Monoclinic Gd3IrNi from first principles

The starting structure is that of Dy3Ni2 (C2/m), with Dy replaced by Gd, and the Ni on one of its sites replaced by Ir.

VASP relaxed the atoms and the lattice in PBE+U, with PBE PAW potentials (Ni_pv, Gd, Ir), a 520 eV cutoff, Gaussian smearing of 0.1 eV, U = 6 eV on Gd f and 7×7×3 k-points along the computed cell's own vectors. The spins are collinear and spin–orbit coupling is left out, so no moment has an orbital part. An atom's moment is the part within a sphere round it, so the atoms' moments needn't add up to the cell's.

Computing times, on virtual CPUs of a shared Intel Xeon server
Method | k-points | Work | Runs | Total CPU time
PBE+U (VASP) | 7×7×3 | 1 cell of 10 atoms, relaxed | 10 | 37 h
A total includes any relaxation, mostly from another method's geometry, and further runs for band edges, spin states, other properties or references, whose cells and meshes can differ.

The PBE+U formation energy is against the pure elements, each relaxed by the same method, and has no fitted corrections. In a test on known compounds, such values lay typically 0.05 eV per atom from measured enthalpies, and over 0.18 in one case of ten. It doesn't show whether the crystal is stable against other compounds.

The crystal is monoclinic, C2/m (No. 12), with a = 13.524 Å, b = 3.924 Å, c = 9.470 Å, β = 107.7°. These and the sites are of the conventional cell, and the computed one has 10 atoms.

Element | Site | Position | Spin moment in PBE+U (μB)
Ni | 4i | 0.5340, 0, 0.1383 | −0.11
Gd | 4i | 0.1416, 0, 0.3735 | 7.02
Gd | 4i | 0.3999, 0, 0.3231 | 7.03
Gd | 4i | 0.8656, 0, 0.0023 | 6.95
Ir | 4i | 0.7433, 0, 0.2353 | −0.14

Property | Method and value
Net spin moment of the 10-atom cell | PBE+U gives 44.42 μB
Formation energy | PBE+U gives −0.517 eV/atom
Volume | PBE+U gives 23.94 Å³ per atom

In PBE+U the state given has parallel spins, and no gap or one of under 0.1 eV. Its spins started with sizes of 1.5 μB on Ni and 7 μB on Gd. The crystal was first relaxed from a start with the spin of Gd opposed to those of the 3d metals, and one other pattern of signs was then tried at that geometry. That ended with much the same moments as the first. An order that wasn't tried may lie lower. The relaxation kept the symmetry of the atoms and their starting spins. Any distortions of under 0.02 Å were then averaged out.